Relaxed structures from a DFT study of Pt on Zr's site in ZrO2 (P42/nmc)

They can include metastable forms and reference structures, such as a clean host or a free molecule. Learned potentials proposed many of the starting structures, and made any amorphous part.

A periodic cell (O40PtZr19), relaxed in r2SCAN:
60
Lattice="3.6008 7.2017 -5.2272 3.6008 7.2017 5.2272 7.2017 -3.6008 -5.2272" pbc="T T T"
O 9.927 2.787 -8.103
O 8.095 4.498 -7.578
Zr 9.977 4.485 -6.58
Zr 6.32 4.507 -6.503
O 6.312 6.336 -5.554
O 6.221 2.683 -5.494
O 9.987 2.715 -5.494
O 9.992 6.239 -5.46
O 13.492 9.93 -5.495
O 8.109 0.923 -4.989
O 8.098 4.475 -4.989
O 4.508 4.558 -4.997
O 8.147 8.061 -4.902
O 11.706 8.114 -4.949
Zr 8.157 -0.853 -3.911
Zr 8.104 2.698 -3.909
Zr 4.488 2.8 -3.944
Zr 8.052 6.249 -3.91
Zr 4.52 6.331 -3.921
Zr 11.658 6.355 -3.884
Zr 8.087 9.868 -3.921
Zr 11.705 9.902 -3.925
O 6.289 5.952 -3.031
O 6.319 10.251 -3.031
O 6.359 -1.023 -2.858
O 2.686 2.629 -2.946
O 9.923 2.647 -2.92
O 6.284 2.75 -2.92
O 9.85 6.42 -2.859
O 9.882 9.811 -2.876
O 4.415 4.422 -2.375
O 8.173 4.441 -2.353
O 11.714 8.101 -2.351
O 8.193 11.778 -2.377
O 4.566 0.856 -2.319
O 8.037 0.961 -2.35
O 4.72 8.09 -2.218
O 7.885 8.114 -2.216
Zr 2.706 0.899 -1.403
Zr 6.288 4.432 -1.409
Zr 9.832 8.116 -1.354
Zr 6.321 11.77 -1.406
Zr 2.687 4.493 -1.276
Zr 6.313 0.867 -1.239
Zr 9.896 4.532 -1.239
Pt 6.301 8.102 -0.897
O 6.267 6.176 -0.401
O 6.341 10.025 -0.401
O 2.694 2.662 -0.326
O 6.316 2.671 -0.267
O 9.819 6.361 -0.234
O 4.496 4.441 0.231
O 0.855 0.936 0.326
O 8.1 4.486 0.277
O 4.7 8.102 0.338
O 7.906 8.098 0.339
Zr 4.519 6.199 1.283
Zr 8.152 6.244 1.343
O 6.322 6.368 2.281
O 4.443 8.144 2.91

A periodic cell (O40PtZr19, charge +2, atomic moments summing to 1.8 μB), relaxed in r2SCAN:
60
Lattice="3.6008 7.2017 -5.2272 3.6008 7.2017 5.2272 7.2017 -3.6008 -5.2272" pbc="T T T"
O 9.945 2.82 -8.063
O 10.025 6.139 -7.981
O 8.081 4.504 -7.576
Zr 6.294 4.486 -6.51
Zr 9.915 4.471 -6.514
O 6.303 6.313 -5.57
O 13.424 9.967 -5.46
O 6.191 2.7 -5.443
O 10.014 2.702 -5.444
O 9.957 6.227 -5.357
O 8.079 0.947 -5.01
O 4.412 4.535 -5.019
O 8.125 4.453 -5.011
O 11.796 8.048 -4.948
O 8.13 8.072 -4.873
Zr 8.172 -0.837 -3.927
Zr 8.105 2.7 -3.872
Zr 4.505 2.786 -3.909
Zr 8.035 6.235 -3.928
Zr 4.504 6.299 -3.944
Zr 8.101 9.906 -3.944
Zr 11.703 9.903 -3.943
Zr 11.581 6.341 -3.782
O 2.681 2.581 -2.989
O 6.271 5.918 -3.043
O 6.334 10.285 -3.042
O 9.92 2.626 -2.872
O 6.288 2.776 -2.871
O 9.781 6.467 -2.754
O 9.86 9.783 -2.834
O 8.027 0.966 -2.356
O 4.413 4.401 -2.387
O 8.182 4.438 -2.358
O 8.194 11.804 -2.387
O 4.605 0.827 -2.291
O 11.728 8.102 -2.349
O 4.8 8.11 -2.18
O 7.805 8.097 -2.174
Zr 2.702 0.899 -1.403
Zr 6.302 4.388 -1.415
Zr 6.307 11.818 -1.415
Zr 2.712 4.516 -1.282
Zr 9.896 8.133 -1.288
Zr 6.34 0.824 -1.185
Zr 9.868 4.58 -1.186
Pt 6.301 8.101 -0.905
O 6.166 6.287 -0.506
O 6.428 9.916 -0.504
O 2.702 2.687 -0.342
O 6.382 2.638 -0.233
O 9.849 6.378 -0.129
O 4.588 4.466 0.208
O 8.008 4.558 0.278
O 0.872 0.929 0.353
O 4.693 8.135 0.351
O 7.904 8.069 0.356
Zr 4.501 6.215 1.315
Zr 8.226 6.262 1.445
O 6.324 6.423 2.236
O 4.4 8.179 2.935

A periodic cell (O40PtZr19, charge +4, atomic moments summing to 1.8 μB), relaxed in r2SCAN:
60
Lattice="3.6008 7.2017 -5.2272 3.6008 7.2017 5.2272 7.2017 -3.6008 -5.2272" pbc="T T T"
O 9.984 2.921 -8.055
O 9.969 6.046 -8.05
O 7.956 4.46 -7.666
Zr 6.148 4.487 -6.647
Zr 9.596 4.505 -6.505
O 6.189 6.231 -5.574
O 6.335 2.815 -5.47
O 13.486 9.919 -5.458
O 9.923 2.702 -5.398
O 9.868 6.312 -5.393
O 8.062 0.977 -5.041
O 8.113 4.532 -5.013
O 11.843 8.033 -5.011
O 7.99 8.095 -4.988
Zr 8.024 -0.813 -4.061
Zr 4.433 6.205 -4.1
Zr 4.558 2.638 -3.959
Zr 8.037 2.733 -3.954
Zr 8.116 9.886 -3.999
Zr 8.16 6.327 -3.947
Zr 11.714 9.921 -3.903
Zr 11.687 6.408 -3.773
O 6.19 6.728 -3.007
O 2.759 2.679 -2.907
O 6.185 9.583 -2.924
O 9.874 9.834 -2.878
O 6.317 2.712 -2.78
O 9.773 2.685 -2.763
O 9.908 6.429 -2.81
O 4.593 4.63 -2.475
O 7.937 11.608 -2.497
O 8.067 0.777 -2.434
O 8.033 4.679 -2.427
O 11.822 8.174 -2.407
O 4.497 0.755 -2.328
O 8.161 8.131 -2.345
Pt 6.402 8.096 -1.618
Zr 2.824 4.585 -1.357
Zr 6.29 0.815 -1.332
Zr 2.67 0.919 -1.285
Zr 6.322 4.375 -1.277
Zr 9.84 4.526 -1.314
Zr 6.199 11.708 -1.29
Zr 9.976 8.157 -1.242
O 4.551 8.102 -1.054
O 6.623 6.551 -0.473
O 6.55 9.614 -0.401
O 2.728 2.81 -0.282
O 9.995 6.255 -0.265
O 6.318 2.594 -0.217
O 7.946 11.614 0.127
O 8.028 4.498 0.191
O 4.667 4.557 0.164
O 0.958 0.905 0.332
O 4.537 8.108 0.393
O 8.565 8.083 0.408
Zr 8.116 6.311 1.302
Zr 4.332 6.206 1.412
O 6.219 6.247 2.203
O 4.443 8.101 2.85

A periodic cell (O40PtZr19, charge -2), relaxed in r2SCAN:
60
Lattice="3.6008 7.2017 -5.2272 3.6008 7.2017 5.2272 7.2017 -3.6008 -5.2272" pbc="T T T"
O 9.833 2.377 -8.217
O 8.13 4.481 -7.558
Zr 6.3 4.531 -6.471
Zr 9.817 4.624 -6.455
O 9.847 2.765 -5.559
O 6.431 2.704 -5.531
O 6.357 6.37 -5.472
O 13.622 9.854 -5.529
O 9.848 6.404 -5.44
O 11.699 8.112 -4.988
O 8.074 8.192 -5.045
O 8.17 0.928 -4.941
O 4.752 4.499 -4.893
O 8.106 4.571 -4.916
Zr 8.032 -0.86 -4.013
Zr 4.479 2.684 -3.9
Zr 8.108 2.752 -3.92
Zr 4.505 6.273 -3.897
Zr 8.029 6.45 -3.912
Zr 8.12 9.885 -3.892
Zr 11.683 9.911 -3.928
Zr 11.602 6.372 -3.84
O 6.306 -0.866 -2.851
O 6.297 2.633 -2.901
O 2.649 2.675 -2.904
O 9.944 2.692 -2.937
O 6.315 6.076 -2.91
O 9.829 6.111 -2.884
O 6.24 9.854 -2.925
O 9.912 9.996 -2.882
O 8.211 8.11 -2.531
O 4.471 0.915 -2.353
O 8.102 0.967 -2.372
O 4.255 7.757 -2.378
O 8.093 4.308 -2.25
O 4.476 4.392 -2.283
O 11.574 7.988 -2.337
O 8.111 11.71 -2.331
Zr 6.28 11.756 -1.362
Zr 2.674 0.944 -1.304
Zr 6.289 0.984 -1.348
Zr 2.636 4.54 -1.303
Zr 9.91 4.48 -1.315
Zr 6.276 4.585 -1.322
Zr 9.765 8.125 -1.292
Pt 5.503 8.867 -1.317
O 2.615 2.707 -0.291
O 10.013 6.301 -0.306
O 6.306 2.758 -0.242
O 6.628 10.077 -0.246
O 6.332 6.134 -0.06
O 0.918 0.884 0.283
O 4.339 4.496 0.304
O 8.317 4.483 0.323
O 8.325 8.077 0.342
O 4.526 8.157 0.303
Zr 4.591 6.275 1.296
Zr 8.05 6.313 1.294
O 6.317 6.286 2.44
O 4.508 8.069 2.875

A periodic cell (O40PtZr19, charge -4), relaxed in r2SCAN:
60
Lattice="3.6008 7.2017 -5.2272 3.6008 7.2017 5.2272 7.2017 -3.6008 -5.2272" pbc="T T T"
O 9.821 2.447 -8.131
O 8.178 4.375 -7.471
Zr 6.323 4.501 -6.541
Zr 9.901 4.608 -6.475
O 6.652 2.681 -5.669
O 6.537 6.368 -5.677
O 9.857 2.742 -5.51
O 9.784 6.462 -5.531
O 13.698 9.794 -5.512
O 8.112 8.281 -5.079
O 4.767 4.453 -4.929
O 11.585 8.182 -4.939
O 8.247 0.887 -4.841
O 8.154 4.575 -4.832
Zr 8.055 6.476 -3.999
Zr 8.039 -0.966 -3.893
Zr 8.027 2.742 -3.921
Zr 4.283 2.754 -3.873
Zr 4.392 6.293 -3.884
Zr 11.624 6.447 -3.909
Zr 11.622 9.969 -3.868
Zr 7.971 9.962 -3.844
O 6.27 6.002 -3.123
O 6.243 -0.745 -2.889
O 9.844 2.65 -2.883
O 6.173 2.719 -2.938
O 9.827 6.138 -2.888
O 6.213 10.076 -2.865
O 9.831 10.07 -2.935
O 2.522 2.702 -2.741
O 8.161 8.153 -2.589
O 4.253 8.067 -2.523
O 4.351 0.931 -2.425
O 8.01 0.992 -2.277
O 4.361 4.43 -2.335
O 11.547 8.084 -2.327
O 8.04 11.725 -2.294
O 8.081 4.183 -2.208
Zr 6.193 1.063 -1.365
Zr 6.215 4.61 -1.425
Zr 2.644 1.009 -1.256
Zr 9.857 4.432 -1.306
Zr 9.718 8.074 -1.327
Zr 6.203 11.638 -1.326
Zr 2.544 4.567 -1.24
O 7.385 6.186 -0.763
Pt 5.838 7.372 -0.441
O 6.43 2.857 -0.321
O 10.136 6.296 -0.331
O 2.698 2.738 -0.2
O 6.253 10.077 -0.03
O 1.037 0.853 0.264
O 4.526 4.531 0.255
O 8.481 8.272 0.346
O 4.167 8.245 0.373
O 8.599 4.458 0.483
Zr 8.094 6.399 1.194
Zr 4.443 6.267 1.404
O 6.36 5.941 2.169
O 4.531 7.882 2.931

A periodic cell (O40PtZr19, charge -3, atomic moments summing to 0.9 μB), relaxed in r2SCAN:
60
Lattice="3.6008 7.2017 -5.2272 3.6008 7.2017 5.2272 7.2017 -3.6008 -5.2272" pbc="T T T"
O 9.836 2.282 -8.296
O 8.164 4.476 -7.54
Zr 6.353 4.548 -6.446
Zr 9.848 4.65 -6.391
O 9.613 2.73 -5.65
O 13.692 9.841 -5.569
O 6.432 2.703 -5.549
O 6.377 6.398 -5.45
O 9.799 6.476 -5.399
O 8.066 0.901 -4.969
O 11.742 8.089 -5.029
O 8.027 8.257 -5.038
O 4.84 4.509 -4.851
O 8.095 4.61 -4.869
Zr 8.079 -0.833 -3.976
Zr 4.478 2.689 -3.937
Zr 8.102 2.746 -3.943
Zr 4.509 6.277 -3.892
Zr 11.545 6.331 -3.882
Zr 8.014 6.512 -3.91
Zr 11.683 9.87 -3.931
Zr 8.168 9.951 -3.907
O 6.331 10.147 -3.069
O 9.937 2.639 -2.994
O 6.283 2.647 -2.915
O 6.328 6.061 -2.882
O 9.935 10.018 -2.879
O 6.338 -0.883 -2.81
O 9.792 6.11 -2.848
O 8.204 8.151 -2.529
O 8.072 0.996 -2.402
O 11.543 7.969 -2.384
O 4.496 0.941 -2.345
O 4.448 4.341 -2.281
O 4.221 7.612 -2.263
O 8.19 11.801 -2.313
O 8.081 4.237 -2.202
Zr 6.297 1.009 -1.373
Zr 6.279 11.724 -1.426
Zr 2.696 0.954 -1.307
Zr 9.878 4.457 -1.298
Zr 2.589 4.559 -1.344
Zr 6.235 4.598 -1.317
Zr 9.768 8.097 -1.269
Pt 5.513 8.831 -1.312
O 2.56 2.742 -0.398
O 6.776 10.08 -0.379
O 9.979 6.259 -0.275
O 6.324 2.76 -0.238
O 6.364 6.142 -0.027
O 4.365 4.548 0.264
O 0.975 0.905 0.391
O 8.337 4.447 0.353
O 8.36 8.055 0.358
O 4.212 8.053 0.451
Zr 8.116 6.284 1.303
Zr 4.655 6.267 1.387
O 6.212 9.79 2.191
O 6.397 6.324 2.471
O 4.499 8.013 2.965

A periodic cell (O40PtZr19, charge -1, atomic moments summing to 0.9 μB), relaxed in r2SCAN:
60
Lattice="3.6008 7.2017 -5.2272 3.6008 7.2017 5.2272 7.2017 -3.6008 -5.2272" pbc="T T T"
O 9.877 2.686 -8.099
O 8.121 4.516 -7.568
Zr 9.994 4.505 -6.595
Zr 6.34 4.509 -6.487
O 6.39 6.346 -5.573
O 6.305 2.715 -5.493
O 9.985 2.731 -5.512
O 9.95 6.255 -5.461
O 13.488 9.911 -5.486
O 8.093 4.483 -4.951
O 4.579 4.578 -4.985
O 8.126 0.916 -4.949
O 11.712 8.082 -4.932
O 8.171 8.092 -4.846
Zr 4.477 2.786 -3.958
Zr 8.141 -0.936 -3.946
Zr 8.077 2.692 -3.892
Zr 4.471 6.347 -3.908
Zr 8.016 6.266 -3.908
Zr 11.586 6.339 -3.853
Zr 8.089 9.887 -3.891
Zr 11.675 9.89 -3.93
O 2.658 2.596 -2.999
O 6.248 5.967 -3.029
O 6.296 10.237 -3.043
O 6.273 2.735 -2.9
O 9.925 2.668 -2.926
O 9.886 9.828 -2.85
O 6.349 -0.907 -2.841
O 9.812 6.377 -2.834
O 4.394 4.388 -2.363
O 4.543 8.095 -2.434
O 8.206 11.8 -2.383
O 4.531 0.891 -2.252
O 8.056 1.006 -2.306
O 8.13 4.435 -2.33
O 11.675 8.048 -2.323
O 7.913 8.101 -2.183
Zr 2.658 0.906 -1.412
Zr 6.247 4.439 -1.399
Zr 6.337 11.76 -1.416
Zr 2.651 4.512 -1.274
Zr 9.878 4.492 -1.276
Zr 9.797 8.099 -1.287
Zr 6.307 0.883 -1.247
Pt 6.311 8.112 -0.866
O 6.18 6.176 -0.397
O 6.554 10.03 -0.431
O 2.667 2.661 -0.346
O 6.335 2.689 -0.244
O 9.93 6.28 -0.239
O 0.912 0.882 0.213
O 4.457 4.437 0.24
O 8.117 4.501 0.296
O 4.609 8.143 0.267
O 8.275 8.084 0.397
Zr 4.523 6.232 1.25
Zr 8.179 6.272 1.357
O 6.329 6.405 2.246
O 4.421 8.125 2.849

A periodic cell (O40PtZr19, charge +1, atomic moments summing to 0.9 μB), relaxed in r2SCAN:
60
Lattice="3.6008 7.2017 -5.2272 3.6008 7.2017 5.2272 7.2017 -3.6008 -5.2272" pbc="T T T"
O 9.939 2.806 -8.091
O 8.083 4.497 -7.579
Zr 9.943 4.477 -6.556
Zr 6.309 4.498 -6.505
O 6.307 6.325 -5.552
O 6.215 2.691 -5.471
O 9.993 2.708 -5.47
O 13.465 9.935 -5.485
O 9.975 6.233 -5.425
O 8.089 0.933 -5.001
O 4.462 4.543 -5.008
O 8.115 4.465 -5.001
O 11.736 8.091 -4.951
O 8.146 8.067 -4.896
Zr 8.159 -0.845 -3.922
Zr 8.104 2.699 -3.889
Zr 4.496 2.789 -3.927
Zr 8.05 6.24 -3.924
Zr 4.517 6.311 -3.937
Zr 11.631 6.349 -3.851
Zr 8.09 9.891 -3.939
Zr 11.705 9.9 -3.934
O 2.684 2.61 -2.95
O 6.285 5.94 -3.028
O 6.323 10.262 -3.029
O 9.918 2.615 -2.892
O 6.29 2.783 -2.893
O 9.869 9.791 -2.864
O 6.382 -1.049 -2.825
O 9.826 6.449 -2.825
O 8.026 0.954 -2.355
O 4.416 4.422 -2.379
O 8.184 4.447 -2.357
O 11.728 8.103 -2.352
O 8.193 11.78 -2.381
O 4.583 0.854 -2.32
O 4.762 8.096 -2.213
O 7.846 8.107 -2.205
Zr 2.705 0.901 -1.404
Zr 6.296 4.429 -1.412
Zr 6.313 11.773 -1.411
Zr 2.699 4.503 -1.277
Zr 9.874 8.124 -1.326
Zr 6.319 0.853 -1.214
Zr 9.89 4.546 -1.215
Pt 6.307 8.101 -0.928
O 6.243 6.243 -0.383
O 6.363 9.958 -0.385
O 2.701 2.675 -0.326
O 6.343 2.666 -0.257
O 9.835 6.366 -0.197
O 4.54 4.458 0.22
O 0.858 0.931 0.329
O 8.069 4.509 0.275
O 4.693 8.112 0.325
O 7.912 8.089 0.33
Zr 4.511 6.212 1.3
Zr 8.179 6.251 1.377
O 6.322 6.388 2.279
O 4.425 8.148 2.907

A periodic cell (O40PtZr19, charge +3, atomic moments summing to 0.9 μB), relaxed in r2SCAN:
60
Lattice="3.6008 7.2017 -5.2272 3.6008 7.2017 5.2272 7.2017 -3.6008 -5.2272" pbc="T T T"
O 9.995 2.934 -8.067
O 9.965 6.042 -8.07
O 7.96 4.456 -7.665
Zr 6.158 4.493 -6.642
Zr 9.6 4.514 -6.507
O 6.208 6.242 -5.567
O 6.347 2.804 -5.496
O 13.5 9.895 -5.468
O 9.914 2.706 -5.415
O 9.871 6.324 -5.422
O 4.383 4.424 -5.091
O 8.059 0.97 -5.031
O 8.113 4.54 -5.012
O 8.004 8.105 -4.982
O 11.826 8.055 -5.006
Zr 4.462 6.199 -4.08
Zr 8.026 -0.809 -4.046
Zr 4.521 2.643 -3.972
Zr 8.112 9.9 -3.994
Zr 8.038 2.739 -3.939
Zr 8.144 6.331 -3.937
Zr 11.725 9.928 -3.924
Zr 11.701 6.412 -3.801
O 6.223 6.584 -2.958
O 2.742 2.673 -2.879
O 6.186 9.66 -2.886
O 9.875 9.83 -2.902
O 6.297 2.73 -2.82
O 9.796 2.664 -2.788
O 9.911 6.438 -2.837
O 4.549 4.591 -2.464
O 7.962 11.615 -2.488
O 8.048 0.806 -2.423
O 8.077 4.617 -2.433
O 11.819 8.18 -2.407
O 4.491 0.761 -2.33
O 8.145 8.132 -2.337
Pt 6.39 8.091 -1.613
Zr 2.667 0.924 -1.278
Zr 6.278 0.858 -1.323
Zr 6.323 4.464 -1.316
Zr 9.853 4.491 -1.301
Zr 2.806 4.575 -1.349
Zr 9.976 8.148 -1.252
Zr 6.208 11.628 -1.298
O 4.557 8.086 -1.047
O 6.617 6.506 -0.459
O 6.499 9.672 -0.369
O 6.314 2.642 -0.25
O 2.725 2.803 -0.268
O 10.004 6.253 -0.284
O 8.055 4.497 0.193
O 4.648 4.559 0.167
O 0.971 0.901 0.352
O 4.512 8.106 0.41
O 8.544 8.086 0.397
Zr 8.088 6.314 1.281
Zr 4.349 6.204 1.403
O 6.221 6.239 2.227
O 4.448 8.097 2.864

A periodic cell (O40PtZr19, charge +6, atomic moments summing to 1.8 μB), relaxed in r2SCAN:
60
Lattice="3.6008 7.2017 -5.2272 3.6008 7.2017 5.2272 7.2017 -3.6008 -5.2272" pbc="T T T"
O 9.979 2.876 -8.014
O 9.967 6.084 -8.003
O 7.976 4.458 -7.697
Zr 6.145 4.477 -6.649
Zr 9.62 4.493 -6.503
O 6.158 6.226 -5.565
O 9.93 2.716 -5.351
O 6.283 2.79 -5.446
O 13.558 10.034 -5.424
O 9.876 6.304 -5.346
O 8.052 1.02 -5.071
O 8.078 4.535 -5.083
O 11.909 8.024 -5.015
O 7.972 8.102 -5.03
O 4.715 8.128 -4.712
Zr 4.412 6.116 -4.057
Zr 8.039 -0.703 -3.999
Zr 8.008 2.768 -3.99
Zr 8.099 6.338 -4.002
Zr 8.127 9.902 -4.02
Zr 4.549 2.622 -3.918
Zr 11.713 9.916 -3.901
Zr 11.645 6.4 -3.751
O 6.124 6.766 -3.027
O 6.182 9.562 -2.958
O 2.739 2.639 -2.917
O 9.886 9.844 -2.855
O 6.31 2.661 -2.76
O 9.855 6.388 -2.783
O 9.729 2.723 -2.731
O 4.575 4.55 -2.513
O 7.933 4.694 -2.512
O 7.914 11.619 -2.521
O 4.504 0.752 -2.362
O 8.088 0.787 -2.433
O 8.165 8.137 -2.389
O 11.802 8.152 -2.424
Pt 6.406 8.125 -1.671
Zr 9.71 4.579 -1.423
Zr 6.298 0.777 -1.333
Zr 2.697 0.937 -1.316
Zr 6.294 4.296 -1.282
Zr 2.808 4.603 -1.344
Zr 9.999 8.155 -1.285
Zr 6.213 11.85 -1.284
O 4.563 8.128 -1.046
O 6.724 6.691 -0.467
O 6.649 9.508 -0.409
O 2.746 2.84 -0.279
O 6.322 2.555 -0.188
O 10.124 6.166 -0.217
O 7.991 4.501 0.129
O 4.71 4.607 0.137
O 7.897 11.572 0.108
O 8.564 7.994 0.368
O 4.601 8.114 0.389
Zr 4.322 6.231 1.445
Zr 8.114 6.227 1.368
O 6.222 6.233 2.22
O 4.42 8.091 2.913

A periodic cell (O40PtZr19, charge +6, atomic moments summing to 3.5 μB), relaxed in r2SCAN:
60
Lattice="3.6008 7.2017 -5.2272 3.6008 7.2017 5.2272 7.2017 -3.6008 -5.2272" pbc="T T T"
O 9.986 2.884 -8.018
O 9.969 6.078 -7.999
O 7.976 4.45 -7.691
Zr 6.146 4.479 -6.641
Zr 9.616 4.494 -6.495
O 6.162 6.242 -5.556
O 9.927 2.717 -5.354
O 6.277 2.779 -5.441
O 13.534 10.008 -5.428
O 9.874 6.298 -5.344
O 8.052 1.012 -5.076
O 8.064 4.533 -5.081
O 11.899 8.021 -5.018
O 7.977 8.101 -5.024
Zr 4.413 6.13 -4.072
Zr 8.045 -0.708 -4.002
Zr 8.011 2.761 -3.981
Zr 8.099 6.333 -4.001
Zr 8.132 9.902 -4.022
Zr 4.541 2.635 -3.913
Zr 11.718 9.913 -3.91
Zr 11.636 6.4 -3.757
O 6.129 6.761 -3.008
O 2.729 2.634 -2.918
O 6.187 9.595 -2.935
O 9.89 9.845 -2.851
O 6.305 2.662 -2.762
O 9.851 6.395 -2.775
O 9.736 2.706 -2.731
O 4.575 4.551 -2.513
O 7.947 4.675 -2.511
O 7.927 11.62 -2.52
O 4.508 0.76 -2.37
O 8.076 0.796 -2.434
O 8.165 8.154 -2.391
O 11.811 8.154 -2.428
Pt 6.417 8.137 -1.66
Zr 9.716 4.559 -1.418
Zr 6.293 0.778 -1.331
Zr 2.697 0.944 -1.318
Zr 6.298 4.302 -1.29
Zr 2.819 4.611 -1.344
Zr 10.01 8.165 -1.301
Zr 6.209 11.809 -1.293
O 4.571 8.128 -1.046
O 6.735 6.69 -0.463
O 6.65 9.539 -0.405
O 2.754 2.836 -0.278
O 6.322 2.562 -0.192
O 10.109 6.168 -0.206
O 7.994 4.502 0.134
O 4.712 4.608 0.133
O 7.911 11.583 0.104
O 8.56 7.977 0.359
O 4.601 8.111 0.397
O 1.077 0.937 0.457
Zr 4.32 6.228 1.447
Zr 8.108 6.215 1.386
O 6.22 6.229 2.231
O 4.415 8.086 2.895

A periodic cell (O40PtZr19, charge +5, atomic moments summing to 2.6 μB), relaxed in r2SCAN:
60
Lattice="3.6008 7.2017 -5.2272 3.6008 7.2017 5.2272 7.2017 -3.6008 -5.2272" pbc="T T T"
O 9.982 2.902 -8.042
O 9.972 6.058 -8.029
O 7.963 4.46 -7.681
Zr 9.603 4.498 -6.506
O 6.175 6.22 -5.567
O 6.323 2.814 -5.455
O 9.927 2.707 -5.38
O 9.874 6.305 -5.369
O 13.493 9.962 -5.449
O 8.061 0.988 -5.06
O 8.104 4.532 -5.038
O 11.873 8.016 -5.021
O 7.98 8.094 -4.991
Zr 4.409 6.17 -4.108
Zr 8.031 -0.78 -4.047
Zr 8.028 2.74 -3.969
Zr 8.154 6.324 -3.975
Zr 8.127 9.896 -4.014
Zr 4.565 2.634 -3.922
Zr 11.708 9.918 -3.901
Zr 11.664 6.406 -3.751
O 6.153 6.754 -3.013
O 2.752 2.668 -2.904
O 6.186 9.58 -2.924
O 9.876 9.837 -2.863
O 6.32 2.693 -2.764
O 9.887 6.413 -2.788
O 9.755 2.696 -2.746
O 4.598 4.609 -2.496
O 7.995 4.688 -2.458
O 7.928 11.614 -2.514
O 8.072 0.782 -2.445
O 8.16 8.13 -2.359
O 11.814 8.168 -2.417
O 4.504 0.754 -2.327
Pt 6.408 8.103 -1.652
Zr 2.824 4.594 -1.359
Zr 9.786 4.555 -1.355
Zr 9.747 11.681 -1.428
Zr 6.3 0.795 -1.331
Zr 2.678 0.923 -1.284
Zr 6.316 4.337 -1.272
Zr 6.196 11.77 -1.303
Zr 9.985 8.166 -1.248
O 4.553 8.109 -1.062
O 6.656 6.587 -0.475
O 6.587 9.554 -0.409
O 2.747 2.826 -0.275
O 6.323 2.573 -0.199
O 10.021 6.235 -0.238
O 7.911 11.581 0.109
O 8.012 4.508 0.171
O 4.69 4.583 0.15
O 1.022 0.912 0.385
O 4.572 8.112 0.38
O 8.572 8.066 0.403
Zr 8.118 6.293 1.337
Zr 4.323 6.222 1.428
O 6.217 6.248 2.21
O 4.432 8.099 2.865

A periodic cell (O40PtZr19, charge -1, atomic moments summing to 0.9 μB), relaxed in r2SCAN:
60
Lattice="3.6008 7.2017 -5.2272 3.6008 7.2017 5.2272 7.2017 -3.6008 -5.2272" pbc="T T T"
O 9.845 2.482 -8.189
O 8.155 4.526 -7.594
Zr 6.316 4.506 -6.609
Zr 9.882 4.546 -6.449
O 9.864 2.658 -5.545
O 6.358 2.756 -5.527
O 6.291 6.262 -5.488
O 9.838 6.387 -5.503
O 13.5 9.91 -5.533
O 4.412 4.464 -4.952
O 8.047 8.124 -4.996
O 11.761 8.073 -4.973
O 8.088 0.889 -4.946
O 8.131 4.518 -4.946
Zr 8.105 2.702 -3.951
Zr 11.695 9.914 -3.977
Zr 8.045 -0.947 -3.934
Zr 4.522 2.667 -3.926
Zr 4.446 6.316 -3.938
Zr 8.147 6.343 -3.927
Zr 11.725 6.28 -3.918
Zr 8.142 9.898 -3.928
O 6.277 -0.741 -2.895
O 6.324 2.627 -2.904
O 2.722 2.767 -2.894
O 9.894 2.773 -2.917
O 9.924 6.133 -2.91
O 6.293 6.488 -2.882
O 6.292 9.703 -2.886
O 9.948 10.043 -2.927
O 4.19 8.059 -2.541
O 8.361 8.112 -2.489
O 11.646 8.027 -2.352
O 4.443 0.922 -2.338
O 8.174 0.859 -2.349
O 4.57 4.542 -2.34
O 8.037 4.539 -2.345
O 8.041 11.636 -2.338
Pt 6.305 8.104 -1.573
Zr 6.31 0.929 -1.394
Zr 2.681 4.498 -1.387
Zr 9.912 4.485 -1.401
Zr 2.706 0.907 -1.233
Zr 6.299 4.602 -1.235
Zr 9.92 8.089 -1.217
Zr 6.306 11.609 -1.229
O 2.727 2.743 -0.256
O 6.316 2.702 -0.293
O 9.971 6.226 -0.278
O 6.32 6.499 -0.282
O 6.305 9.715 -0.282
O 0.958 0.882 0.201
O 4.609 4.543 0.284
O 8.045 4.538 0.255
O 4.222 8.117 0.339
O 8.406 8.1 0.367
Zr 8.087 6.334 1.308
Zr 4.489 6.354 1.283
O 6.287 6.221 2.328
O 4.57 8.08 2.866

A periodic cell (O40PtZr19, charge -4), relaxed in r2SCAN:
60
Lattice="3.6008 7.2017 -5.2272 3.6008 7.2017 5.2272 7.2017 -3.6008 -5.2272" pbc="T T T"
O 9.863 2.315 -8.263
O 8.221 4.643 -7.453
Zr 6.419 4.539 -6.427
Zr 9.928 4.664 -6.324
O 9.507 2.718 -5.659
O 6.394 2.683 -5.57
O 13.684 9.796 -5.543
O 6.418 6.396 -5.427
O 9.755 6.539 -5.343
O 11.807 8.017 -5.086
O 7.991 0.905 -4.986
O 7.929 8.354 -5.027
O 4.869 4.514 -4.842
O 8.089 4.621 -4.798
O 4.652 8.066 -4.674
O 11.097 4.376 -4.551
Zr 4.524 2.65 -4.025
Zr 11.768 9.77 -4.009
Zr 8.176 -0.834 -3.947
Zr 8.117 2.742 -3.929
Zr 11.539 6.259 -3.903
Zr 8.029 6.585 -3.921
Zr 8.313 9.998 -3.857
Zr 4.557 6.242 -3.828
O 9.944 2.57 -2.971
O 6.277 2.624 -2.933
O 10.098 10.158 -2.903
O 6.415 -0.898 -2.777
O 6.396 6.044 -2.834
O 9.763 6.123 -2.771
O 8.318 8.241 -2.559
O 11.574 7.959 -2.455
O 8.075 0.993 -2.438
O 4.54 0.896 -2.346
O 4.442 4.31 -2.311
O 8.271 11.826 -2.321
O 8.076 4.136 -2.138
O 4.283 7.466 -2.067
Zr 6.302 11.662 -1.493
Zr 6.34 0.992 -1.417
Zr 2.733 0.928 -1.317
Zr 9.861 4.398 -1.273
Zr 2.608 4.588 -1.341
Zr 6.219 4.591 -1.291
Pt 5.541 8.821 -1.306
Zr 9.851 7.983 -1.215
O 2.35 2.745 -0.579
O 6.938 10.025 -0.555
O 6.35 2.718 -0.235
O 10.039 6.175 -0.224
O 6.391 6.127 0.007
O 4.409 4.559 0.189
O 8.353 4.417 0.4
O 8.414 7.983 0.354
Zr 8.162 6.233 1.374
Zr 4.669 6.264 1.415
O 2.847 3.242 1.911
O 6.229 9.644 2.014
O 6.414 6.364 2.484
O 4.497 7.949 3.066
